Relaxed structures from a DFT study of Cd on Zn's site in ZnO (P63mc); neutral

They can include metastable forms, forms that only their symmetry keeps from distorting, and reference structures, such as a clean host or a free molecule. Many lattices were held, and may come from another functional.

A supercell with the defect (1 Cd, 36 O and 35 Zn atoms), relaxed in r2SCAN:
72
Lattice="9.7223 0 0 4.8612 8.4198 0 0 0 10.4402" pbc="T T T"
Zn 3.275 1.875 0.004
Zn 6.454 1.875 0.004
Cd 9.726 1.874 0.009
Zn 8.088 4.706 0.004
Zn 11.363 4.706 0.004
Zn 6.499 7.459 0.004
Zn 12.953 7.459 0.004
O 3.235 1.868 1.984
O 6.482 1.868 1.984
O 4.858 4.676 1.975
O 8.101 4.674 1.984
O 11.337 4.674 1.984
O 6.478 7.485 1.984
O 9.72 7.483 1.97
O 12.961 7.486 1.984
O 9.72 1.869 2.189
Zn 4.858 0.929 2.603
Zn 3.239 3.74 2.606
Zn 6.476 3.741 2.606
Zn 4.857 6.544 2.606
Zn 8.102 6.548 2.603
Zn 11.336 6.549 2.603
Zn 1.644 0.917 2.664
Zn 8.071 0.917 2.664
Zn 9.718 3.772 2.664
O 1.634 0.931 4.638
O 4.864 0.934 4.579
O 8.093 0.931 4.638
O 3.249 3.748 4.582
O 6.478 3.748 4.582
O 9.725 3.758 4.638
O 4.864 6.544 4.582
O 8.108 6.553 4.578
O 11.342 6.553 4.578
Zn 3.259 1.883 5.218
Zn 6.47 1.883 5.218
Zn 9.726 1.874 5.223
Zn 4.864 4.68 5.228
Zn 8.09 4.689 5.218
Zn 11.361 4.689 5.218
Zn 6.485 7.469 5.218
Zn 9.726 7.487 5.217
Zn 12.967 7.469 5.218
O 3.254 1.881 7.189
O 6.462 1.881 7.189
O 9.72 1.869 7.224
O 4.858 4.675 7.205
O 8.08 4.684 7.189
O 11.359 4.684 7.189
O 6.476 7.461 7.189
O 9.719 7.482 7.194
O 12.963 7.462 7.189
Zn 1.641 0.919 7.778
Zn 4.857 0.931 7.83
Zn 8.075 0.919 7.779
Zn 3.238 3.74 7.835
Zn 6.477 3.74 7.834
Zn 9.719 3.767 7.778
Zn 4.857 6.544 7.834
Zn 8.1 6.547 7.83
Zn 11.337 6.547 7.831
O 1.77 0.852 9.739
O 7.958 0.853 9.739
O 9.725 3.914 9.739
O 4.864 0.931 9.803
O 3.243 3.744 9.817
O 6.484 3.744 9.817
O 4.864 6.55 9.817
O 8.11 6.554 9.803
O 11.34 6.554 9.803
Zn 4.864 4.68 10.437
Zn 9.726 7.487 10.427

A supercell with the defect (1 Cd, 96 O and 95 Zn atoms), relaxed in r2SCAN:
192
Lattice="12.9631 0 0 6.4815 11.2264 0 0 0 15.6603" pbc="T T T"
Zn 3.29 1.871 0.002
Zn 6.483 1.879 0.005
Zn 9.676 1.871 0.002
Zn 4.864 4.679 -0.001
Zn 8.101 4.679 -0.001
Zn 11.319 4.72 0.002
Zn 14.608 4.72 0.001
Zn 6.482 7.483 -0.001
Zn 9.717 7.481 0.005
Zn 16.211 7.481 0.005
Zn 8.127 10.249 0.002
Zn 17.801 10.25 0.002
O 3.241 1.87 1.983
O 6.481 1.873 1.986
O 9.72 1.87 1.983
O 4.858 4.676 1.981
O 8.103 4.676 1.981
O 11.342 4.679 1.983
O 14.583 4.678 1.983
O 6.481 7.486 1.981
O 9.719 7.483 1.986
O 12.962 7.482 1.978
O 16.205 7.482 1.986
O 8.102 10.29 1.984
O 11.34 10.291 1.978
O 14.584 10.291 1.978
O 17.822 10.29 1.983
O 12.962 1.87 2.179
Zn 4.863 0.933 2.612
Zn 8.098 0.933 2.612
Zn 3.238 3.74 2.614
Zn 6.481 3.744 2.609
Zn 9.723 3.74 2.614
Zn 4.862 6.546 2.609
Zn 8.099 6.547 2.609
Zn 11.342 6.552 2.612
Zn 14.583 6.552 2.612
Zn 6.481 9.356 2.614
Zn 9.724 9.353 2.612
Zn 12.962 9.355 2.602
Zn 16.2 9.353 2.612
Zn 1.648 0.918 2.657
Zn 11.312 0.918 2.657
Zn 12.962 3.774 2.657
O 1.634 0.928 4.633
O 4.863 0.936 4.592
O 8.101 0.936 4.592
O 11.33 0.928 4.633
O 3.241 3.743 4.595
O 6.482 3.743 4.589
O 9.723 3.743 4.595
O 12.964 3.758 4.633
O 4.862 6.549 4.589
O 8.102 6.549 4.589
O 11.342 6.55 4.592
O 14.585 6.55 4.591
O 6.482 9.355 4.595
O 9.723 9.354 4.592
O 12.964 9.356 4.584
O 16.204 9.354 4.592
Zn 3.251 1.876 5.236
Zn 6.482 1.873 5.218
Zn 9.714 1.876 5.237
Zn 12.964 1.871 5.215
Zn 4.864 4.679 5.218
Zn 8.101 4.679 5.218
Zn 11.336 4.685 5.236
Zn 14.592 4.685 5.236
Zn 6.482 7.483 5.218
Zn 9.721 7.484 5.218
Zn 12.964 7.486 5.216
Zn 16.206 7.484 5.218
Zn 8.104 10.281 5.236
Zn 11.345 10.29 5.216
Zn 14.583 10.29 5.216
Zn 17.824 10.281 5.236
O 3.243 1.871 7.214
O 6.481 1.873 7.197
O 9.718 1.871 7.214
O 12.962 1.871 7.205
O 4.863 4.679 7.197
O 8.098 4.679 7.197
O 11.34 4.68 7.214
O 14.585 4.68 7.214
O 6.481 7.48 7.197
O 9.72 7.483 7.197
O 12.962 7.486 7.195
O 16.205 7.483 7.197
O 8.102 10.288 7.214
O 11.344 10.289 7.195
O 14.581 10.289 7.195
O 17.823 10.288 7.214
Zn 1.617 0.936 7.831
Zn 4.865 0.931 7.827
Zn 8.096 0.932 7.827
Zn 11.344 0.936 7.831
Zn 3.246 3.745 7.829
Zn 6.481 3.742 7.83
Zn 9.715 3.745 7.829
Zn 12.962 3.739 7.831
Zn 4.861 6.548 7.83
Zn 8.1 6.548 7.83
Zn 11.342 6.554 7.827
Zn 14.582 6.554 7.827
Zn 6.481 9.348 7.829
Zn 9.727 9.352 7.827
Zn 12.962 9.355 7.828
Zn 16.198 9.353 7.827
O 1.619 0.937 9.816
O 4.867 0.932 9.805
O 8.098 0.932 9.805
O 11.345 0.937 9.816
O 3.248 3.747 9.805
O 6.482 3.744 9.809
O 9.716 3.747 9.805
O 12.964 3.741 9.816
O 4.863 6.549 9.809
O 8.101 6.549 9.809
O 11.344 6.555 9.805
O 14.583 6.555 9.805
O 6.482 9.348 9.805
O 9.729 9.353 9.805
O 12.964 9.356 9.807
O 16.199 9.353 9.805
Zn 3.25 1.875 10.421
Zn 6.482 1.873 10.437
Zn 9.715 1.875 10.421
Zn 4.865 4.68 10.443
Zn 8.1 4.68 10.443
Zn 11.337 4.683 10.421
Zn 14.591 4.683 10.421
Zn 6.482 7.482 10.443
Zn 9.722 7.484 10.437
Zn 12.964 7.486 10.439
Zn 16.206 7.484 10.437
Zn 8.104 10.284 10.422
Zn 11.345 10.29 10.439
Zn 14.583 10.291 10.439
Zn 17.824 10.284 10.422
Zn 12.964 1.872 10.45
O 3.257 1.88 12.399
O 6.481 1.874 12.415
O 9.705 1.88 12.399
O 12.963 1.871 12.447
O 4.863 4.679 12.423
O 8.099 4.679 12.423
O 11.326 4.687 12.399
O 14.599 4.687 12.399
O 6.481 7.481 12.423
O 9.719 7.482 12.415
O 12.962 7.484 12.418
O 16.206 7.482 12.415
O 8.102 10.271 12.399
O 11.343 10.29 12.418
O 14.583 10.291 12.418
O 17.823 10.271 12.399
Zn 1.648 0.918 13.001
Zn 4.864 0.935 13.045
Zn 8.097 0.935 13.045
Zn 11.313 0.919 13.001
Zn 3.24 3.742 13.046
Zn 6.481 3.741 13.049
Zn 9.721 3.742 13.046
Zn 12.962 3.775 13.002
Zn 4.859 6.549 13.049
Zn 8.102 6.549 13.049
Zn 11.34 6.552 13.045
Zn 14.584 6.551 13.045
Zn 6.481 9.355 13.046
Zn 9.724 9.351 13.045
Zn 12.963 9.355 13.049
Zn 16.201 9.352 13.045
O 1.78 0.844 14.963
O 11.186 0.845 14.963
O 4.891 0.93 15.024
O 8.074 0.93 15.024
O 3.241 3.742 15.032
O 6.482 3.746 15.032
O 9.723 3.742 15.032
O 12.963 3.926 14.963
O 4.865 6.548 15.032
O 8.099 6.548 15.032
O 11.334 6.577 15.023
O 14.593 6.577 15.023
O 9.743 9.333 15.023
O 16.185 9.334 15.023
O 6.482 9.356 15.032
O 12.964 9.356 15.028
Cd 12.965 1.872 15.656
Zn 12.964 7.488 15.654
Zn 11.346 10.29 15.654
Zn 14.582 10.29 15.654

A supercell with the defect (1 Cd, 36 O and 35 Zn atoms), relaxed in HSE06 with r2SCAN's correction to the forces for the k-mesh:
72
Lattice="9.7644 0 0 4.8822 8.4562 0 0 0 10.4873" pbc="T T T"
Zn 3.288 1.881 0.003
Zn 6.482 1.881 0.003
Cd 9.767 1.881 0.004
Zn 8.125 4.725 0.002
Zn 11.409 4.726 0.003
Zn 6.527 7.493 0.002
Zn 13.006 7.493 0.003
O 3.25 1.876 1.994
O 6.511 1.876 1.994
O 4.88 4.697 1.985
O 8.138 4.695 1.994
O 11.387 4.695 1.994
O 6.508 7.519 1.994
O 9.763 7.515 1.981
O 13.018 7.519 1.994
O 9.763 1.878 2.18
Zn 4.88 0.934 2.616
Zn 3.253 3.757 2.617
Zn 6.506 3.757 2.617
Zn 4.879 6.574 2.617
Zn 8.138 6.577 2.615
Zn 11.386 6.577 2.615
Zn 1.649 0.924 2.673
Zn 8.111 0.925 2.674
Zn 9.762 3.784 2.673
O 4.884 0.938 4.601
O 3.262 3.763 4.604
O 6.506 3.763 4.604
O 4.884 6.573 4.604
O 8.142 6.58 4.601
O 11.391 6.58 4.601
O 1.64 0.935 4.656
O 8.129 0.935 4.656
O 9.766 3.772 4.656
Zn 3.271 1.89 5.241
Zn 6.498 1.889 5.242
Zn 9.767 1.882 5.25
Zn 4.885 4.7 5.249
Zn 8.126 4.708 5.242
Zn 11.408 4.708 5.241
Zn 6.512 7.502 5.242
Zn 9.767 7.519 5.239
Zn 13.022 7.503 5.241
O 3.268 1.889 7.222
O 6.492 1.889 7.222
O 4.88 4.696 7.238
O 8.117 4.703 7.222
O 11.407 4.704 7.222
O 6.505 7.496 7.222
O 9.762 7.515 7.227
O 13.019 7.496 7.222
O 9.762 1.877 7.257
Zn 1.649 0.924 7.818
Zn 8.11 0.923 7.818
Zn 9.762 3.784 7.818
Zn 4.879 0.935 7.864
Zn 3.253 3.757 7.869
Zn 6.505 3.756 7.869
Zn 4.879 6.573 7.869
Zn 8.135 6.575 7.865
Zn 11.387 6.576 7.864
O 1.768 0.862 9.79
O 4.884 0.935 9.848
O 8 0.861 9.789
O 9.767 3.919 9.79
O 8.144 6.581 9.848
O 11.388 6.582 9.848
O 3.256 3.759 9.862
O 6.512 3.759 9.862
O 4.884 6.579 9.862
Zn 4.885 4.7 10.484
Zn 9.766 7.518 10.474

A supercell with the defect (1 Cd, 36 O and 35 Zn atoms), relaxed in PBEsol with r2SCAN's correction to the forces for the k-mesh:
72
Lattice="9.708 0 0 4.854 8.4074 0 0 0 10.449" pbc="T T T"
Zn 3.271 1.873 0.007
Zn 6.448 1.873 0.006
Cd 9.714 1.873 0.012
Zn 4.858 4.674 0
Zn 8.077 4.698 0.006
Zn 11.347 4.699 0.007
Zn 6.489 7.449 0.006
Zn 12.936 7.451 0.006
O 3.23 1.865 1.984
O 6.471 1.865 1.984
O 4.85 4.668 1.976
O 8.088 4.667 1.984
O 11.32 4.667 1.984
O 6.468 7.473 1.984
O 9.705 7.471 1.97
O 12.941 7.474 1.984
O 9.705 1.866 2.184
Zn 4.85 0.927 2.608
Zn 3.233 3.734 2.611
Zn 6.465 3.734 2.611
Zn 4.849 6.533 2.611
Zn 8.089 6.538 2.608
Zn 11.318 6.538 2.608
Zn 1.641 0.914 2.665
Zn 8.059 0.916 2.665
Zn 9.703 3.765 2.665
O 1.632 0.93 4.638
O 4.857 0.933 4.581
O 8.082 0.93 4.638
O 3.244 3.742 4.585
O 6.469 3.742 4.585
O 9.711 3.752 4.637
O 4.857 6.535 4.585
O 8.096 6.544 4.581
O 11.325 6.544 4.581
Zn 3.254 1.88 5.224
Zn 6.461 1.88 5.224
Zn 9.712 1.872 5.229
Zn 4.857 4.674 5.234
Zn 8.079 4.682 5.224
Zn 11.344 4.683 5.224
Zn 6.475 7.459 5.225
Zn 9.712 7.476 5.224
Zn 12.948 7.46 5.224
O 3.249 1.878 7.193
O 6.453 1.877 7.193
O 9.705 1.866 7.224
O 4.851 4.668 7.21
O 8.069 4.676 7.193
O 11.341 4.676 7.193
O 6.466 7.451 7.193
O 9.705 7.471 7.198
O 12.943 7.451 7.193
Zn 1.636 0.918 7.788
Zn 4.85 0.929 7.839
Zn 8.064 0.918 7.787
Zn 3.233 3.734 7.843
Zn 6.467 3.733 7.843
Zn 9.704 3.759 7.788
Zn 4.85 6.534 7.843
Zn 8.087 6.536 7.839
Zn 11.32 6.537 7.839
O 1.765 0.853 9.747
O 7.952 0.855 9.746
O 9.711 3.906 9.747
O 4.858 0.93 9.81
O 3.239 3.739 9.823
O 6.475 3.739 9.823
O 4.857 6.541 9.823
O 8.099 6.545 9.809
O 11.324 6.546 9.81
Zn 9.712 7.476 10.438
